Computed properties of Nb6Ta3Mo2Ti (Immm)

Nb6Ta3Mo2Ti was modelled from Nb6Mo5Al (Immm) by replacing Al by Ti, then replacing 60% of the Mo by Ta in an ordered pattern.

How was it computed?
The geometry is from r2SCAN (VASP, 450 eV cutoff) under symmetry constraints. Values from PBEsol (VASP) and the machine-learned potential MACE-MPA-0 follow a separate relaxation.

Computing times, on virtual CPUs of a shared AMD EPYC server
Method | k-points | One run
r2SCAN (VASP) | 7×7×7 | not given
r2SCAN (GPAW) | 7×7×7 | 20 min on 8 CPUs
PBEsol (VASP) | 7×7×7 | not given
rMS-RPBEl (VASP) | 7×7×7 | not given
MACE-MPA-0 | n/a | under 1 s on 1 CPU
One run is the wall time to compute the 12-atom cell from scratch, at fixed geometry with those k-points, plus any analysis of its bands, orbitals and charges, which differs between methods.

The density of states is a broadened average over interpolated bands, and can be 20% or more from the value at the Fermi level itself.

What does the calculation predict?
Property | Method and value
Formation energy (eV/atom) | r2SCAN gives −0.025, PBEsol gives −0.030, MACE-MPA-0 gives −0.022
Volume per atom (Å³) | r2SCAN gives 17.47, PBEsol gives 17.00, MACE-MPA-0 gives 17.60
Bulk modulus (GPa) | MACE-MPA-0 gives 184
Density of states within 0.4 eV of E_F (states/eV per atom) | r2SCAN gives 1.18, PBEsol gives 1.22

It has no band gap in r2SCAN, and the states at the Fermi level are mainly Nb d and Ta d.

What is known of its stability?
At 0 K, MACE-MPA-0 finds no imaginary vibration in a supercell of 48 atoms. Its r2SCAN energy of mixing from Nb6Mo5Ti and Nb6Ta5Ti in the Immm structure is +7 meV/atom.

Where are the atoms?
The crystal is orthorhombic, Immm (No. 71), with a = 4.607 Å, b = 6.546 Å, c = 13.899 Å. Its sites are Ti 2c (0, 0, 1/2); Nb 4g (0, 0.242, 0), 8l (0, 0.254, 0.3305); Ta 2b (1/2, 0, 0), 4j (0, 1/2, 0.1611); Mo 4i (0, 0, 0.1680).